Crystal record: NbVNi8 (Pmmm)

NbVNi8 was built from VNi4 (Immm) by making a 1 + 1 superlattice of V and W (010) planes, then replacing W by Nb.

The geometry is from r2SCAN (VASP, 500 eV cutoff) under symmetry constraints. Values from PBEsol (VASP) and the machine-learned potential SevenNet-l3i5 follow a separate relaxation.

Computing times, on virtual CPUs of a shared Intel Xeon server
Method | k-points | One run
r2SCAN (VASP) | 12×9×3 | not given
r2SCAN (GPAW) | 12×9×3 | 8.9 min on 8 CPUs
PBEsol (VASP) | 12×9×3 | not given
SevenNet-l3i5 | n/a | 1.1 s on 1 CPU
One run is the wall time to compute the 10-atom cell from scratch, at fixed geometry with those k-points, plus any analysis of its bands, orbitals and charges, which differs between methods.

The properties listed below are for a state with no moment on Ni. The density of states is a broadened average over interpolated bands, and can be 20% or more from the value at the Fermi level itself.

The crystal is orthorhombic (Pmmm). Its primitive cell in POSCAR format:
NbVNi8
1.0
0 2.5371 0
0 0 3.524
12.7267 0 0
Nb V Ni
1 1 8
Direct
0 0 0
0.5 0.5 0.5
0 0 0.2094
0.5 0.5 0.6937
0 0 0.7906
0.5 0.5 0.3063
0 0 0.4023
0.5 0.5 0.8844
0 0 0.5977
0.5 0.5 0.1156

Property | r2SCAN | PBEsol | SevenNet-l3i5
Formation energy (eV/atom) | −0.062 | −0.114 | −0.125
Volume per atom (Å³) | 11.38 | 11.24 | 11.73
Bulk modulus (GPa) | n/a | n/a | 200
Density of states at E_F (states/eV per atom) | 1.41 | 1.47 | n/a

It has no band gap in r2SCAN, and the states at the Fermi level are mainly Ni d.

At 0 K, SevenNet-l3i5 finds no imaginary vibration in a supercell of 80 atoms.